Relaxed structures: GaAlO3

In GaAlO3, one Al atom in 8 was replaced by Ge, Sn or Er. All runs used one cell of 40 atoms, in which the atoms and the lattice relaxed.

Sn substituting for Al in GaAlO3 (R32), 1 in 8, relaxed in PBE (VASP):
{"group": "R3", "cell": {"a": 10.019, "c": 13.53}, "sites": [["Al", "3a", 0, 0, 0.1074], ["Al", "9b", 0.0077, 0.5027, 0.1011], ["Al", "9b", 0.1666, 0.8321, 0.2292], ["Ga", "3a", 0, 0, 0.3973], ["Ga", "3a", 0, 0, 0.6056], ["Ga", "9b", 0.1651, 0.8309, 0.7263], ["Ga", "9b", 0.1707, 0.3429, 0.9382], ["O", "9b", 0.0022, 0.647, 0.9973], ["O", "9b", 0.0025, 0.3411, 0.5028], ["O", "9b", 0.0055, 0.1554, 0.0059], ["O", "9b", 0.0095, 0.8112, 0.8285], ["O", "9b", 0.0223, 0.1864, 0.3348], ["O", "9b", 0.1576, 0.1555, 0.4998], ["O", "9b", 0.1677, 0.48, 0.3352], ["O", "9b", 0.1687, 0.6718, 0.8353], ["Sn", "3a", 0, 0, 0.8866]]}
